TiBiSc2O6 (R32)

TiBiSc2O6 was built from LaYSc2O6 (R32; itself made from LaAlO3 by substitution) by replacing La by Ti, then replacing Y by Bi.

We optimised the atoms and lattice with plane-wave PBE in VASP, keeping the symmetry. We then ran SCAN (VASP) and LDA (Quantum ESPRESSO) on the result. For comparison we relaxed it with the machine-learned potential MACE-MPA-0.

Computing times, on virtual CPUs of a shared server
Method | k-points | One run
PBE (VASP) | 7×7×7 | not given
LDA (Quantum ESPRESSO) | 7×7×7 | 8.6 min on 8 CPUs
SCAN (VASP) | 7×7×7 | not given
MACE-MPA-0 | n/a | under 1 s on 1 CPU
One run is the wall time to compute the 10-atom cell from scratch, at fixed geometry with those k-points, plus any analysis of its bands, orbitals and charges, which differs between methods.

A machine-learned potential finds that this structure, once disturbed, distorts and gains at least 134 meV per atom. The density of states is a broadened average over interpolated bands, and can be 20% or more from the value at the Fermi level itself. The orbitals' densities at the program's own Fermi level add up to more than the PBE density of states. Two such values in three are over 10% too low, and some by half. PBE often misses the gap of magnetic compounds like this one. The spins were started parallel, and another order may lie lower.

The crystal is trigonal (R32). Its primitive cell in fractional coordinates:
a, b, c = 5.725, 5.725, 5.725 Å; α, β, γ = 58.76°, 58.76°, 58.76°
O 0.5918 0 0.4082
O 0 0.4082 0.5918
O 0.4082 0.5918 0
O 0.8319 0.5 0.1681
O 0.1681 0.8319 0.5
O 0.5 0.1681 0.8319
Sc 0.7501 0.7501 0.7501
Sc 0.2499 0.2499 0.2499
Bi 0 0 0
Ti 0.5 0.5 0.5

Property | PBE | MACE-MPA-0 | SCAN | LDA
Formation energy (eV/atom) | −2.594 | −2.756 | n/a | n/a
Spin moment per atom (μB) | 0.08 | n/a | 0.10 | 0.02
Volume per atom (Å³) | 12.89 | 12.77 | n/a | n/a
Density of states at E_F (states/eV per atom) | 0.27 | n/a | 0.17 | 0.41

It has no band gap in PBE, and the states at the Fermi level are mainly Ti d.

At 0 K, MACE-MPA-0 finds it unstable, with imaginary vibration at the zone centre (down to 285i cm⁻¹).